Relaxed structures: Co3Zn2Ge2

The outermost plane of Zn on both faces of a (0001) film of Co3Zn2Ge2 was replaced by Ag, Cd or Hg. The film has 14 atoms in its cell. They relaxed, at the in-plane lattice that an earlier step gave it.

A (0001) film of Co3Zn2Ge2, about 13 Å thick (on the ordered crystal's own axes), relaxed in PBEsol:
14
Lattice="3.9598 0 0 -1.9799 3.4293 0 0 0 24.6089" pbc="T T F"
Zn 0 2.286 6.653
Co 0 0 7.747
Ge 1.98 1.143 7.911
Co 0 2.286 9.191
Ge 0 0 10.135
Co 1.98 1.143 10.422
Zn 0 2.286 11.705
Zn 1.98 1.143 12.904
Co 0 2.286 14.187
Ge 0 0 14.474
Co 1.98 1.143 15.418
Ge 0 2.286 16.698
Co 0 0 16.862
Zn 1.98 1.143 17.956

A (0001) film of Co3Zn2Ge2, about 13 Å thick (on the ordered crystal's own axes), with Ag for the outermost Zn, relaxed in PBEsol:
14
Lattice="3.9598 0 0 -1.9799 3.4293 0 0 0 24.3029" pbc="T T F"
Ag 0 2.286 6.238
Co 0 0 7.647
Ge 1.98 1.143 7.845
Co 0 2.286 8.957
Ge 0 0 10.026
Co 1.98 1.143 10.289
Zn 0 2.286 11.528
Zn 1.98 1.143 12.775
Co 0 2.286 14.014
Ge 0 0 14.277
Co 1.98 1.143 15.346
Ge 0 2.286 16.458
Co 0 0 16.656
Ag 1.98 1.143 18.065

A (0001) film of Co3Zn2Ge2, about 13 Å thick (on the ordered crystal's own axes), with Cd for the outermost Zn, relaxed in PBEsol:
14
Lattice="3.9598 0 0 -1.9799 3.4293 0 0 0 24.3029" pbc="T T F"
Cd 0 2.286 6.089
Co 0 0 7.535
Ge 1.98 1.143 7.86
Co 0 2.286 8.985
Ge 0 0 9.968
Co 1.98 1.143 10.294
Zn 0 2.286 11.531
Zn 1.98 1.143 12.772
Co 0 2.286 14.009
Ge 0 0 14.335
Co 1.98 1.143 15.318
Ge 0 2.286 16.443
Co 0 0 16.768
Cd 1.98 1.143 18.214

A (0001) film of Co3Zn2Ge2, about 13 Å thick (on the ordered crystal's own axes), with Hg for the outermost Zn, relaxed in PBEsol:
14
Lattice="3.9598 0 0 -1.9799 3.4293 0 0 0 24.3029" pbc="T T F"
Hg 0 2.286 5.938
Co 0 0 7.446
Ge 1.98 1.143 7.913
Co 0 2.286 8.945
Ge 0 0 9.945
Co 1.98 1.143 10.3
Zn 0 2.286 11.52
Zn 1.98 1.143 12.783
Co 0 2.286 14.003
Ge 0 0 14.358
Co 1.98 1.143 15.358
Ge 0 2.286 16.389
Co 0 0 16.857
Hg 1.98 1.143 18.365
